Computed properties of TiSn2Se6 (R-3)

The starting structure is that of SnSe2 (P-3m1), with 1/3 of the Sn replaced by Ti in one ordered arrangement.

VASP relaxed the cell in PBE+D3(BJ), with PBE PAW potentials (Ti_sv, Se, Sn_d), a 450 eV cutoff, Gaussian smearing of 0.1 eV.

Computing times, on virtual CPUs of a shared server
Method | k-points | One run
PBE+D3(BJ) (VASP) | 6×6×6 | 3.6 min on 2 CPUs
One run is the wall time to compute the 9-atom cell from scratch, at fixed geometry with those k-points, plus any analysis of its bands, orbitals and charges, which differs between methods.

The density of states is a broadened average over interpolated bands, and can be 20% or more from the value at the Fermi level itself.

data_TiSn2Se6
_symmetry_space_group_name_H-M 'R-3'
_symmetry_Int_Tables_number 148
_cell_length_a 6.586
_cell_length_b 6.586
_cell_length_c 17.236
_cell_angle_alpha 90
_cell_angle_beta 90
_cell_angle_gamma 120
loop_
_atom_site_label
_atom_site_fract_x
_atom_site_fract_y
_atom_site_fract_z
Ti1 0 0 0
Se1 0.351 0.0187 0.244
Sn1 0 0 0.3338

Method | Formation energy (eV/atom) | Volume per atom (Å³) | Density of states at E_F (states/eV per atom)
PBE+D3(BJ) | −0.543 | 23.98 | 0.44

It has no band gap in PBE+D3(BJ), and the states at the Fermi level are mainly Se p and Ti d.